Relaxed structures: Hf4SeS

In Hf4SeS, a fraction x of the Se atoms was replaced by Te. Every composition used one cell of 12 atoms with 2 of these sites, and the atoms and the lattice relaxed.

Hf4SeS (Amm2), relaxed in SG4 (VASP):
{"group": "Amm2", "cell": {"a": 11.93, "b": 3.362, "c": 5.831}, "sites": [["Hf", "4c", 0.1586, 0, 0.9999], ["Hf", "4c", 0.3547, 0, 0.6667], ["S", "2b", 0.5, 0, 0.3336], ["Se", "2a", 0, 0, 0.3331]]}

Hf8TeSeS2 (Imm2), relaxed in SG4 (VASP):
{"group": "Imm2", "cell": {"a": 3.387, "b": 24.234, "c": 5.873}, "sites": [["Hf", "4d", 0, 0.0816, 0.009], ["Hf", "4d", 0, 0.1793, 0.3321], ["Hf", "4d", 0, 0.322, 0.3342], ["Hf", "4d", 0, 0.4159, 0.992], ["S", "4d", 0, 0.2497, 0.6665], ["Se", "2b", 0, 0.5, 0.6681], ["Te", "2a", 0, 0, 0.6643]]}

Hf4TeS (Amm2), relaxed in SG4 (VASP):
{"group": "Amm2", "cell": {"a": 12.289, "b": 3.411, "c": 5.908}, "sites": [["Hf", "4c", 0.1721, 0, 0.9998], ["Hf", "4c", 0.3597, 0, 0.6668], ["S", "2b", 0.5, 0, 0.3334], ["Te", "2a", 0, 0, 0.3333]]}
